Computed properties of BiInI2Br4 (P1)

BiInI2Br4 was modelled from BiInI6 (R3; itself made from BiI3 by substitution) by replacing 66.7% of the I by Br in an ordered pattern.

The geometry is from rVV10 (our DFT code, 420 eV cutoff). Single-point runs followed with the hybrid PBE0@PBE (GPAW) and r2SCAN+rVV10 (our DFT code).

Computing times, on virtual CPUs of a shared Intel Xeon (Granite Rapids) server
Method | k-points | One run
rVV10 (our DFT code) | 5×5×5 | 3.8 min on 2 CPUs
r2SCAN+rVV10 (our DFT code) | 5×5×5 | 3.5 min on 1 CPU
PBE0@PBE (GPAW) | 3×3×3 | not given
One run is the wall time to compute the 8-atom cell from scratch, at fixed geometry with those k-points, plus any analysis of its bands, orbitals and charges, which differs between methods.

Spin-orbit coupling is left out of the properties listed below, though the crystal holds Bi and I. The formation energy's elemental references include the Br2 molecule and the I2 molecule. In r2SCAN+rVV10, the conduction edge lies off the points of symmetry and was only roughly located, which at times puts the electron mass 10% or more off. The geometry comes from the rVV10 functional, which tends to make lattice constants too large, by up to about 3%.

{"space_group": "P1 (No. 1)", "abc_angstrom": [7.134, 7.187, 7.563], "angles": [91.4, 115.66, 119.54], "sites": [["In", "1a", 0.3325, 0.6671, 0.9993], ["I", "1a", 0.1574, 0.2501, 0.7216], ["Br", "1a", 0.8601, 0.5867, 0.7499], ["I", "1a", 0.4859, 0.0735, 0.2734], ["Br", "1a", 0.1871, 0.4362, 0.2512], ["Br", "1a", 0.8063, 0.748, 0.2467], ["Br", "1a", 0.4932, 0.901, 0.7543], ["Bi", "1a", 0.6775, 0.3374, 0.0036]]}

Its rVV10 energy of mixing from BiInI6 and BiInBr6 in the R3 structure is +5 meV/atom.

Property | Method and value
Band gap (eV) | rVV10 gives 1.81, PBE0@PBE gives 3.48, r2SCAN+rVV10 gives 2.25
Formation energy (eV/atom) | rVV10 gives −0.976
Volume per atom (Å³) | rVV10 gives 36.23
Harmonic-mean electron mass (m_e) | r2SCAN+rVV10 gives 1.249

In rVV10 the gap is indirect; the valence edge is mainly I p and Br p; the conduction edge is mainly In s, Br p and I p. Local-orbital LDA in the program SIESTA disagrees on the volume per atom, giving 33.05 Å³.